Crystal record: MgLaNi2Sn2 (P-3m1)

MgLaNi2Sn2 was modelled from MgLaNi2Ga2 (P-3m1) by replacing Ga by Sn.

We optimised the atoms and lattice with plane-wave r2SCAN in VASP, keeping the symmetry. We then ran the hybrid HSE06 (VASP) on the result. For comparison we relaxed it with PBEsol (VASP) and the machine-learned potential MACE-MPA-0.

Computing times, on virtual CPUs of a shared Intel Xeon server
Method | k-points | One run
r2SCAN (VASP) | 10×10×5 | not given
r2SCAN (GPAW) | 10×10×5 | 2.9 min on 8 CPUs
PBEsol (VASP) | 10×10×5 | not given
MVS (VASP) | 10×10×5 | not given
LAK (VASP) | 10×10×5 | not given
HSE06 (VASP) | 8×8×4 | not given
MACE-MPA-0 | n/a | under 1 s on 1 CPU
One run is the wall time to compute the 6-atom cell from scratch, at fixed geometry with those k-points, plus any analysis of its bands, orbitals and charges, which differs between methods. HSE06 (VASP) takes its exact exchange from every second k-point along each axis.

The properties listed below are for a state with no moment on Ni. HSE06 tends to make a metal's bands too wide and its moments too large, so a GGA is often nearer to measurement. The density of states is a broadened average over interpolated bands, and can be 20% or more from the value at the Fermi level itself.

The crystal is trigonal (P-3m1). Its primitive cell in POSCAR format:
MgLaNi2Sn2
1.0
-2.1823 -3.7798 0
4.3646 0 0
0 0 7.483
Mg Ni Sn La
1 2 2 1
Direct
0 0 0.5
0.3333 0.6667 0.3737
0.6667 0.3333 0.6263
0.3333 0.6667 0.7203
0.6667 0.3333 0.2797
0 0 0

At 0 K, MACE-MPA-0 finds no imaginary vibration in a supercell of 24 atoms.

Property | Method and value
Formation energy (eV/atom) | r2SCAN gives −0.517, PBEsol gives −0.523, MACE-MPA-0 gives −0.503
Volume per atom (Å³) | r2SCAN gives 20.57, PBEsol gives 20.03, MACE-MPA-0 gives 20.84
Bulk modulus (GPa) | MACE-MPA-0 gives 75
Density of states at E_F (states/eV per atom) | r2SCAN gives 0.60, HSE06 gives 0.44, PBEsol gives 0.65

It has no band gap in r2SCAN. It has none in HSE06 either.